Al4B4N7Sb (Pmm2)

Al4B4N7Sb was modelled from Al4B4N7As (Pmm2; itself made from BN by substitution) by replacing As by Sb.

The geometry is from r2SCAN+D3(BJ) (VASP, 520 eV cutoff) under symmetry constraints. Values from rev-vdW-DF2 (VASP) follow a separate relaxation.

Computing times, on virtual CPUs of a shared Intel Xeon server
Method | k-points | One run
r2SCAN+D3(BJ) (VASP) | 10×2×6 | 4.9 min on 2 CPUs
rev-vdW-DF2 (VASP) | 10×2×6 | 2.8 min on 4 CPUs
r2SCAN+rVV10 (VASP) | 10×2×6 | 15 min on 1 CPU
One run is the wall time to compute the 16-atom cell from scratch, at fixed geometry with those k-points, plus any analysis of its bands, orbitals and charges, which differs between methods.

An atom moved by 1.2 Å as the cell relaxed, so its bonds may not be those that it was built with. A machine-learned potential finds that this structure, once disturbed, distorts and gains at least 349 meV per atom. The density of states is a broadened average over interpolated bands, and can be 20% or more from the value at the Fermi level itself.

data_Al4B4N7Sb
_symmetry_space_group_name_H-M 'Pmm2'
_symmetry_Int_Tables_number 25
_cell_length_a 2.903
_cell_length_b 13.583
_cell_length_c 5.272
_cell_angle_alpha 90
_cell_angle_beta 90
_cell_angle_gamma 90
loop_
_atom_site_label
_atom_site_fract_x
_atom_site_fract_y
_atom_site_fract_z
B1 0 0.5 0.8449
B2 0.5 0.2525 0.4783
B3 0.5 0.5 0.4858
N1 0.5 0.2504 0.1984
N2 0.5 0 0.9399
N3 0.5 0.5 0.7457
N4 0 0.2542 0.6258
N5 0 0 0.4407
Al1 0 0 0.1165
Al2 0 0.254 0.9909
Al3 0.5 0 0.6125
Sb1 0 0.5 0.2272

Property | r2SCAN+D3(BJ) | rev-vdW-DF2
Formation energy (eV/atom) | −0.484 | −0.435
Volume per atom (Å³) | 12.99 | 13.03
Density of states within 0.4 eV of E_F (states/eV per atom) | 0.06 | 0.07

It has no band gap in r2SCAN+D3(BJ), and the states at the Fermi level are mainly B p.